Orthorhombic TaW3 from first principles

The starting structure is a calculated one from the Open Quantum Materials Database.

We optimised the atoms and lattice with plane-wave r2SCAN in VASP, keeping the symmetry. For comparison we relaxed it with the machine-learned potential PET-OMAD-S.

Computing times, on virtual CPUs of a shared Intel Xeon server
Method | k-points | One run
r2SCAN (VASP) | 13×13×13 | not given
r2SCAN (GPAW) | 13×13×13 | 8.2 min on 8 CPUs
LAK (VASP) | 13×13×13 | not given
PET-OMAD-S | n/a | under 1 s on 1 CPU
One run is the wall time to compute the 4-atom cell from scratch, at fixed geometry with those k-points, plus any analysis of its bands, orbitals and charges, which differs between methods.

The Fermi velocity is from interpolated bands, which at times puts it 10 to 20% too low. The density of states is a broadened average over interpolated bands, and can be 20% or more from the value at the Fermi level itself.

Property | Method and value
Formation energy (eV/atom) | r2SCAN gives −0.091, PET-OMAD-S gives −0.067
Volume per atom (Å³) | r2SCAN gives 16.39, PET-OMAD-S gives 16.12
Bulk modulus (GPa) | PET-OMAD-S gives 264
Density of states at E_F (states/eV per atom) | r2SCAN gives 0.35
Mean Fermi velocity (10⁵ m/s) | r2SCAN gives 8.0

It has no band gap in r2SCAN.

At 0 K, PET-OMAD-S finds no imaginary vibration in a supercell of 64 atoms.

data_TaW3
_symmetry_space_group_name_H-M 'Immm'
_symmetry_Int_Tables_number 71
_cell_length_a 3.2
_cell_length_b 4.519
_cell_length_c 9.065
_cell_angle_alpha 90
_cell_angle_beta 90
_cell_angle_gamma 90
loop_
_atom_site_label
_atom_site_fract_x
_atom_site_fract_y
_atom_site_fract_z
Ta1 0 0 0
W1 0 0 0.5
W2 0 0.5 0.2466